Relaxed structures: CaSi2

In CaSi2, every Ca atom was replaced by Li, Sr or Ba. Each began in the structure of CaSi2, and the atoms and the lattice relaxed within its symmetry.

CaSi2 (P-3m1), relaxed in PBE (VASP):
{"group": "P-3m1", "cell": {"a": 3.893, "c": 4.937}, "sites": [["Ca", "1a", 0, 0, 0], ["Si", "2d", "1/3", "2/3", 0.4141]]}

CaSi2 (P-3m1), relaxed in RPBE (GPAW):
{"group": "P-3m1", "cell": {"a": 3.921, "c": 5.029}, "sites": [["Ca", "1a", 0, 0, 0], ["Si", "2d", "1/3", "2/3", 0.4144]]}

CaSi2 (P-3m1), relaxed in LDA (SIESTA):
{"group": "P-3m1", "cell": {"a": 3.854, "c": 4.723}, "sites": [["Ca", "1a", 0, 0, 0], ["Si", "2d", "1/3", "2/3", 0.4122]]}

LiSi2 (P-3m1), unstable to distortion according to a learned potential, relaxed in PBE (VASP):
{"group": "P-3m1", "cell": {"a": 3.812, "c": 4.407}, "sites": [["Li", "1a", 0, 0, 0], ["Si", "2d", "1/3", "2/3", 0.4105]]}

LiSi2 (P-3m1), unstable to distortion according to a learned potential, relaxed in RPBE (GPAW):
{"group": "P-3m1", "cell": {"a": 3.834, "c": 4.508}, "sites": [["Li", "1a", 0, 0, 0], ["Si", "2d", "1/3", "2/3", 0.4118]]}

SrSi2 (P-3m1), relaxed in PBE (VASP):
{"group": "P-3m1", "cell": {"a": 3.985, "c": 5.165}, "sites": [["Si", "2d", "1/3", "2/3", 0.423], ["Sr", "1a", 0, 0, 0]]}

SrSi2 (P-3m1), relaxed in RPBE (GPAW):
{"group": "P-3m1", "cell": {"a": 4.017, "c": 5.257}, "sites": [["Si", "2d", "1/3", "2/3", 0.4226], ["Sr", "1a", 0, 0, 0]]}

BaSi2 (P-3m1), relaxed in PBE (VASP):
{"group": "P-3m1", "cell": {"a": 4.069, "c": 5.337}, "sites": [["Ba", "1a", 0, 0, 0], ["Si", "2d", "1/3", "2/3", 0.4366]]}

BaSi2 (P-3m1), relaxed in RPBE (GPAW):
{"group": "P-3m1", "cell": {"a": 4.114, "c": 5.43}, "sites": [["Ba", "1a", 0, 0, 0], ["Si", "2d", "1/3", "2/3", 0.4355]]}

SrSi2 (P-3m1), held on the lattice of CaSi2, relaxed in PBE (VASP):
{"group": "P-3m1", "cell": {"a": 3.893, "c": 4.937}, "sites": [["Si", "2d", "1/3", "2/3", 0.4245], ["Sr", "1a", 0, 0, 0]]}

SrSi2 (P-3m1), held on the lattice of CaSi2, relaxed in RPBE (GPAW):
{"group": "P-3m1", "cell": {"a": 3.921, "c": 5.03}, "sites": [["Si", "2d", "1/3", "2/3", 0.4235], ["Sr", "1a", 0, 0, 0]]}
